Relaxed structures: Sr2ZrTiO6

In Sr2ZrTiO6, every Zr atom was replaced by Sn or Hf. Each began in the structure of Sr2ZrTiO6, and the atoms and the lattice relaxed within its symmetry.

Sr2SnTiO6 (Pmm2), unstable to distortion according to a learned potential, relaxed in PBEsol (GPAW):
{"group": "Pmm2", "cell": {"a": 3.983, "b": 7.929, "c": 4.004}, "sites": [["O", "1a", 0, 0, 0.4682], ["O", "1b", 0, 0.5, 0.4695], ["O", "1c", 0.5, 0, 0.9642], ["O", "1d", 0.5, 0.5, 0.9728], ["O", "2h", 0.5, 0.2584, 0.4731], ["Sn", "1c", 0.5, 0, 0.4626], ["Sr", "2g", 0, 0.259, 0.9481], ["Ti", "1d", 0.5, 0.5, 0.4401]]}
